Relaxed structures: GaN

In GaN, a fraction x of the Ga atoms was replaced by Ti. Every composition used one cell of 8 atoms with 4 of these sites, and the atoms and the lattice relaxed.

GaN (Fm-3m), relaxed in rSCAN (VASP):
{"group": "Fm-3m", "cell": {"a": 4.218}, "sites": [["Ga", "4a", 0, 0, 0], ["N", "4b", 0, 0, 0.5]]}

TiGa3N4 (Pm-3m), relaxed in r2SCAN (VASP):
{"group": "Pm-3m", "cell": {"a": 4.262}, "sites": [["Ga", "3c", 0, 0.5, 0.5], ["N", "1b", 0.5, 0.5, 0.5], ["N", "3d", 0, 0, 0.5], ["Ti", "1a", 0, 0, 0]]}

TiGa3N4 (Pm-3m), relaxed in PBEsol (VASP):
{"group": "Pm-3m", "cell": {"a": 4.252}, "sites": [["Ga", "3c", 0, 0.5, 0.5], ["N", "1b", 0.5, 0.5, 0.5], ["N", "3d", 0, 0, 0.5], ["Ti", "1a", 0, 0, 0]]}

TiGaN2 (P4/mmm), relaxed in r2SCAN (VASP):
{"group": "P4/mmm", "cell": {"a": 2.976, "c": 4.382}, "sites": [["Ga", "1d", 0.5, 0.5, 0.5], ["N", "1b", 0, 0, 0.5], ["N", "1c", 0.5, 0.5, 0], ["Ti", "1a", 0, 0, 0]]}

TiGaN2 (P4/mmm), relaxed in PBEsol (VASP):
{"group": "P4/mmm", "cell": {"a": 2.962, "c": 4.368}, "sites": [["Ga", "1d", 0.5, 0.5, 0.5], ["N", "1b", 0, 0, 0.5], ["N", "1c", 0.5, 0.5, 0], ["Ti", "1a", 0, 0, 0]]}

TiGaN2 (P4/mmm), relaxed in LDA (GPAW):
{"group": "P4/mmm", "cell": {"a": 2.952, "c": 4.327}, "sites": [["Ga", "1d", 0.5, 0.5, 0.5], ["N", "1b", 0, 0, 0.5], ["N", "1c", 0.5, 0.5, 0], ["Ti", "1a", 0, 0, 0]]}

TiGaN2 (P4/mmm), relaxed in rSCAN (VASP):
{"group": "P4/mmm", "cell": {"a": 2.971, "c": 4.371}, "sites": [["Ga", "1d", 0.5, 0.5, 0.5], ["N", "1b", 0, 0, 0.5], ["N", "1c", 0.5, 0.5, 0], ["Ti", "1a", 0, 0, 0]]}

Ti3GaN4 (Pm-3m), relaxed in r2SCAN (VASP):
{"group": "Pm-3m", "cell": {"a": 4.255}, "sites": [["Ga", "1b", 0.5, 0.5, 0.5], ["N", "1a", 0, 0, 0], ["N", "3c", 0, 0.5, 0.5], ["Ti", "3d", 0, 0, 0.5]]}

Ti3GaN4 (Pm-3m), relaxed in PBEsol (VASP):
{"group": "Pm-3m", "cell": {"a": 4.228}, "sites": [["Ga", "1b", 0.5, 0.5, 0.5], ["N", "1a", 0, 0, 0], ["N", "3c", 0, 0.5, 0.5], ["Ti", "3d", 0, 0, 0.5]]}

TiN (Fm-3m), relaxed in rSCAN (VASP):
{"group": "Fm-3m", "cell": {"a": 4.231}, "sites": [["N", "4b", 0, 0, 0.5], ["Ti", "4a", 0, 0, 0]]}
